Relaxed structures: Ru3Te8

One point defect at a time was put into Ru3Te8: Te vacancy (4-fold site); Ru-on-Te antisite (3-fold site). The perfect cell has 33 atoms. Its lattice was held, and the atoms relaxed.

A neutral Te vacancy (4-fold site) in Ru3Te8 (R-3), 33-atom cell, relaxed in r2SCAN:
{"group": "P3", "cell": {"a": 9.342, "c": 10.921}, "sites": [["Ru", "3d", 0.0007, 0.4981, 0.5021], ["Ru", "3d", 0.1625, 0.8281, 0.8382], ["Ru", "3d", 0.3568, 0.1822, 0.1635], ["Te", "1a", 0, 0, 0.9013], ["Te", "1b", "1/3", "2/3", 0.5386], ["Te", "1b", "1/3", "2/3", 0.7983], ["Te", "1c", "2/3", "1/3", 0.2069], ["Te", "1c", "2/3", "1/3", 0.4685], ["Te", "3d", 0.0711, 0.403, 0.0424], ["Te", "3d", 0.076, 0.6634, 0.2872], ["Te", "3d", 0.2563, 0.0007, 0.3675], ["Te", "3d", 0.259, 0.2586, 0.624], ["Te", "3d", 0.3954, 0.0674, 0.7076], ["Te", "3d", 0.4193, 0.3443, 0.9526]]}

A neutral Te vacancy (4-fold site) in Ru3Te8 (R-3), 33-atom cell, relaxed in PBEsol:
{"group": "P3", "cell": {"a": 9.227, "c": 10.675}, "sites": [["Ru", "3d", 0.1612, 0.3326, 0.8378], ["Ru", "3d", 0.3326, 0.1685, 0.5008], ["Ru", "3d", 0.5079, 0.0212, 0.1617], ["Te", "1a", 0, 0, 0.536], ["Te", "1a", 0, 0, 0.8002], ["Te", "1b", "1/3", "2/3", 0.9028], ["Te", "1c", "2/3", "1/3", 0.205], ["Te", "1c", "2/3", "1/3", 0.4703], ["Te", "3d", 0.0053, 0.7461, 0.0485], ["Te", "3d", 0.0788, 0.4098, 0.6201], ["Te", "3d", 0.0794, 0.6636, 0.3718], ["Te", "3d", 0.2575, 0.0059, 0.2832], ["Te", "3d", 0.4036, 0.336, 0.7132], ["Te", "3d", 0.4145, 0.0894, 0.9477]]}

A neutral Ru-on-Te antisite (3-fold site) in Ru3Te8 (R-3), 33-atom cell, relaxed in r2SCAN:
33
Lattice="-9.3416 0 0 -4.6708 8.0901 0 0 0 -10.9211" pbc="T T T"
Te -10.581 3.354 -10.511
Te -6.929 5.397 -10.454
Te -10.52 7.524 -10.451
Te -9.319 0.05 -9.484
Ru -7.03 1.361 -9.115
Ru -4.673 5.44 -9.069
Ru -2.236 1.539 -8.974
Te -4.707 2.765 -8.704
Te -11.692 5.382 -7.85
Te -7.953 7.657 -7.642
Te -8.395 2.998 -7.549
Ru -1.325 2.011 -6.767
Te -5.883 5.936 -6.812
Te -11.594 8.002 -6.808
Te -4.677 2.66 -5.898
Ru -11.558 3.861 -5.652
Ru -4.663 0.002 -5.487
Ru -7.025 4.063 -5.461
Te -9.315 5.401 -5.087
Te -2.379 0.043 -4.135
Te -8.181 2.058 -4.118
Te -3.439 5.872 -4.105
Te -5.902 0.63 -3.179
Te -2.258 2.693 -3.211
Te -5.88 4.77 -3.164
Te -9.343 5.417 -2.243
Ru -9.349 2.728 -1.826
Ru -11.683 6.761 -1.842
Ru -6.996 6.767 -1.813
Te -9.348 0.028 -1.419
Te -7.11 2.741 -0.455
Te -3.482 4.817 -0.472
Te -3.446 0.624 -0.438

A neutral Ru-on-Te antisite (3-fold site) in Ru3Te8 (R-3), 33-atom cell, relaxed in PBEsol:
33
Lattice="-9.2266 0 0 -4.6133 7.9904 0 0 0 -10.675" pbc="T T T"
Te -10.405 3.273 -10.192
Te -6.872 5.364 -10.206
Te -10.378 7.376 -10.174
Te -9.2 0.021 -9.23
Ru -6.914 1.315 -8.908
Ru -4.62 5.344 -8.897
Ru -2.146 1.448 -8.658
Te -4.618 2.691 -8.521
Te -11.55 5.279 -7.689
Te -7.969 7.444 -7.607
Te -8.328 3.057 -7.481
Te -5.795 5.882 -6.623
Te -11.462 7.939 -6.627
Ru -1.185 1.949 -6.296
Te -4.637 2.649 -5.735
Ru -11.421 3.859 -5.454
Ru -4.611 0.013 -5.354
Ru -6.955 3.983 -5.345
Te -9.196 5.354 -4.978
Te -2.266 0.172 -4.259
Te -8.245 2.024 -4.206
Te -12.609 5.867 -4.079
Te -5.815 0.629 -3.078
Te -5.807 4.716 -3.075
Te -2.325 2.727 -3.018
Te -9.22 5.351 -2.164
Ru -9.262 2.677 -1.787
Ru -11.525 6.676 -1.801
Ru -6.882 6.679 -1.785
Te -9.223 0.021 -1.408
Te -3.382 0.66 -0.49
Te -7.012 2.681 -0.508
Te -3.448 4.736 -0.507
